Tetragonal KNaMnF4 from first principles

This crystal was modelled from KNaNiF4 (I4mm; itself made from K2NiF4 by substitution) by replacing Ni by Mn.

The DFT code relaxed the cell in PBEsol, with the DFT code's soft PAW datasets, plane waves to 420 eV, Gaussian smearing of 0.02 eV. That geometry also served for the hybrid PBE0 and r2SCAN. A copy was also relaxed with the machine-learned potential SevenNet-l3i5.

Computing times, on virtual CPUs of a shared Intel Xeon (Granite Rapids) server
Method | k-points | One run
PBEsol | 4×5×5 | 2.3 min on 2 CPUs
r2SCAN | 4×5×5 | 3.2 min on 2 CPUs
PBE0 | 3×3×3 | 2.4 min on 4 CPUs
SevenNet-l3i5 | n/a | under 1 s on 1 CPU
One run is the wall time to compute the 14-atom cell from scratch, at fixed geometry with those k-points, plus any analysis of its bands, orbitals and charges, which differs between methods.

A machine-learned potential finds that this structure, once disturbed, distorts and gains at least 24 meV per atom. The formation energy's elemental references include antiferromagnetic fcc Mn. Bulk KNaMnF4 was computed with one antiparallel order, which can lower its symmetry. At its relaxed geometry under PBEsol, the parallel order ends about 70 meV per magnetic atom higher, and no other order was tried.

Tetragonal, I4mm (No. 107), with a = 4.131 Å, c = 12.505 Å
F 4b (0, 1/2, 0.4952), 2a (0, 0, 0.8386), 2a (0, 0, 0.1705)
Na 2a (0, 0, 0.3542)
K 2a (0, 0, 0.6446)
Mn 2a (0, 0, 0.0017)

Mn has 6 F at 2.04 to 2.11 Å.

Property | Method and value
Band gap (eV) | PBEsol gives 1.58, PBE0 gives 5.01, r2SCAN gives 2.50
Formation energy (eV/atom) | PBEsol gives −2.497
Volume per atom (Å³) | PBEsol gives 15.24, SevenNet-l3i5 gives 16.26
Harmonic-mean electron mass (m_e) | PBEsol gives 0.556

In PBEsol the gap is indirect; the valence edge is mainly Mn d.

At 0 K, SevenNet-l3i5 finds it unstable, with imaginary vibration at the zone centre (down to 120i cm⁻¹).